Monoclinic Na3MnCAsO7 from first principles

Na3MnCAsO7 was built from Na3MnCPO7 (P21/m) by replacing P by As.

GPAW relaxed the cell in PBEsol, with GPAW's PBE PAW data sets, plane waves to 800 eV, Gaussian smearing of 0.02 eV. That geometry also served for the hybrid HSE06 (VASP). A copy was also relaxed with the machine-learned potential PET-OMat-S.

Computing times, on virtual CPUs of a shared server
Method | k-points | One run
PBEsol (GPAW) | 4×3×2 | 5.9 min on 8 CPUs
r2SCAN (VASP) | 4×3×2 | not given
HSE06 (VASP) | 2×2×1 | not given
PET-OMat-S | n/a | under 1 s on 1 CPU
One run is the wall time to compute the 26-atom cell from scratch, at fixed geometry with those k-points, plus any analysis of its bands, orbitals and charges, which differs between methods.

The formation energy's elemental references include diamond-cubic C and antiferromagnetic fcc Mn. Bulk Na3MnCAsO7 was computed with parallel spins. At its relaxed geometry under PBEsol, one antiparallel start ends within 15 meV per magnetic atom, so the true order is left open.

data_Na3MnCAsO7
_symmetry_space_group_name_H-M 'P21/m'
_symmetry_Int_Tables_number 11
_cell_length_a 5.17
_cell_length_b 6.912
_cell_length_c 9.143
_cell_angle_alpha 90
_cell_angle_beta 90.38
_cell_angle_gamma 90
loop_
_atom_site_label
_atom_site_fract_x
_atom_site_fract_y
_atom_site_fract_z
C1 0.2633 0.25 0.9423
O1 0.0373 0.25 0.8802
O2 0.5319 0.75 0.1389
O3 0.2843 0.25 0.0831
O4 0.7786 0.0536 0.3065
O5 0.1697 0.75 0.4163
O6 0.3646 0.25 0.4333
Na1 0.2448 0.0001 0.2527
Na2 0.7582 0.25 0.0805
As1 0.6966 0.25 0.412
Mn1 0.226 0.25 0.6468

Band gap (eV): PBEsol gives 1.01, HSE06 gives 3.50
Formation energy (eV/atom): PBEsol gives −1.630
Spin moment per atom (μB): PBEsol gives 0.38, HSE06 gives 0.38
Volume per atom (Å³): PBEsol gives 12.56, PET-OMat-S gives 13.16

In PBEsol the valence edge is mainly Mn d and O p.

At 0 K, PET-OMat-S finds it unstable against strain.